Hexagonal Mg3CoAl9Si5 from first principles

The starting structure is that of Mg3FeAl9Si5 (P-62m), with Fe replaced by Co.

Method
VASP relaxed the atoms and the lattice in PBE, with PBE PAW potentials (Mg, Al, Si, Co), a 520 eV cutoff, Gaussian smearing of 0.1 eV and 5×5×4 k-points along the computed cell's own vectors. The spins are collinear and spin–orbit coupling is left out, so no moment has an orbital part. An atom's moment is the part within a sphere round it, so the atoms' moments needn't add up to the cell's.

Computing times, on virtual CPUs of a shared server
Method | k-points | Work | Runs | Total CPU time
PBE (VASP) | 5×5×4 | 1 cell of 18 atoms, relaxed | 2 | 11 min
A total includes any relaxation, mostly from another method's geometry, and further runs for band edges, spin states, other properties or references, whose cells and meshes can differ.

The PBE formation energy is against the pure elements, each relaxed by the same method, and has no fitted corrections. In a test on known compounds, such values lay typically 0.05 eV per atom from measured enthalpies, and over 0.18 in one case of ten. It doesn't show whether the crystal is stable against other compounds.

Structure
The crystal is hexagonal, P-62m (No. 189), with a = 6.626 Å, c = 7.842 Å. These and the sites are of the conventional cell, and the computed one has 18 atoms.

Element | Site | Position | Spin moment in PBE (μB)
Mg | 3g | 0, 0.4165, 1/2 | 0.00
Al | 3f | 0, 0.3809, 0 | 0.00
Al | 6i | 0, 0.7514, 0.2262 | 0.00
Si | 4h | 1/3, 2/3, 0.2363 | 0.00
Si | 1b | 0, 0, 1/2 | 0.00
Co | 1a | 0, 0, 0 | 0.00

Results
Net spin moment of the 18-atom cell: PBE gives 0.00 μB
Formation energy: PBE gives −0.126 eV/atom
Volume: PBE gives 16.56 Å³ per atom

In PBE the state given has no atom with a moment of 0.1 μB or more, and no gap or one of under 0.1 eV. Its spins started with sizes of 2.5 μB on Co. The crystal was relaxed from a start with parallel spins. No antiparallel start was tried, and one might keep its moments. The relaxation kept the symmetry of the atoms and their starting spins. Any distortions of under 0.02 Å were then averaged out.